AlInGaAs3 (Cc)

This crystal was built from In2GaAs3 (Imm2; itself made from InAs by substitution) by replacing 50% of the In by Al in an ordered pattern.

PBEsol: plane-wave DFT (GPAW), gave the structure
HSE06: hybrid DFT (VASP), at the PBEsol geometry
MACE-MPA-0: machine-learned potential, relaxed for itself

Computing times, on virtual CPUs of a shared server
Method | k-points | One run
PBEsol (GPAW) | 4×4×4 | 5.2 min on 2 CPUs
r2SCAN (VASP) | 4×4×4 | not given
HSE06 (VASP) | 3×3×2 | not given
MACE-MPA-0 | n/a | under 1 s on 1 CPU
One run is the wall time to compute the 12-atom cell from scratch, at fixed geometry with those k-points, plus any analysis of its bands, orbitals and charges, which differs between methods.

data_AlInGaAs3
_symmetry_space_group_name_H-M 'Cc'
_symmetry_Int_Tables_number 9
_cell_length_a 7.115
_cell_length_b 12.335
_cell_length_c 7.115
_cell_angle_alpha 90
_cell_angle_beta 109.46
_cell_angle_gamma 90
loop_
_atom_site_label
_atom_site_fract_x
_atom_site_fract_y
_atom_site_fract_z
Ga1 0.1253 0.2536 0.1249
As1 0.2604 0.0918 0.0131
As2 0.2337 0.5816 0.4925
As3 0.2559 0.2593 0.4948
Al1 0.1251 0.583 0.125
In1 0.1246 0.0858 0.6247

Al has 4 As at 2.45 to 2.47 Å; In has 4 As at 2.61 to 2.62 Å; Ga has 4 As at 2.46 to 2.48 Å.

At 0 K, MACE-MPA-0 finds no imaginary vibration at the zone centre.

Property | Method and value
Band gap (eV) | PBEsol gives 0.58, HSE06 gives 1.46
Formation energy (eV/atom) | PBEsol gives −0.308, MACE-MPA-0 gives −0.347
Volume per atom (Å³) | PBEsol gives 24.53, MACE-MPA-0 gives 25.44
Bulk modulus (GPa) | MACE-MPA-0 gives 62
Harmonic-mean electron mass (m_e) | PBEsol gives 0.040
Harmonic-mean hole mass (m_e) | PBEsol gives 0.10

In PBEsol the gap is direct in this ordered cell; the valence edge is mainly As p; the conduction edge is mainly As s and Ga s.